MgGaGe (P63mc)

The starting structure is that of LiGaGe (P6_3mc), with Li replaced by Mg.

Structure relaxed by PBEsol in the program GPAW. Relaxed separately: the machine-learned potential PET-OMAD-S.

Computing times, on virtual CPUs of a shared server
Method | k-points | One run
PBEsol (GPAW) | 10×10×6 | 96 s on 2 CPUs
LAK (VASP) | 10×10×6 | not given
PET-OMAD-S | n/a | under 1 s on 1 CPU
One run is the wall time to compute the 6-atom cell from scratch, at fixed geometry with those k-points, plus any analysis of its bands, orbitals and charges, which differs between methods.

A machine-learned potential finds that this structure, once disturbed, distorts and gains at least 21 meV per atom. The density of states is a broadened average over interpolated bands, and can be 20% or more from the value at the Fermi level itself.

data_MgGaGe
_symmetry_space_group_name_H-M 'P63mc'
_symmetry_Int_Tables_number 186
_cell_length_a 4.512
_cell_length_b 4.512
_cell_length_c 6.442
_cell_angle_alpha 90
_cell_angle_beta 90
_cell_angle_gamma 120
loop_
_atom_site_label
_atom_site_fract_x
_atom_site_fract_y
_atom_site_fract_z
Mg1 0 0 0.2535
Ga1 0.3333 0.6667 0.0397
Ge1 0.3333 0.6667 0.4567

Property | PBEsol | PET-OMAD-S
Formation energy (eV/atom) | −0.086 | −0.082
Volume per atom (Å³) | 18.93 | 18.51
Density of states at E_F (states/eV per atom) | 0.32 | n/a

It has no band gap in PBEsol.

At 0 K, PET-OMAD-S finds it unstable against strain.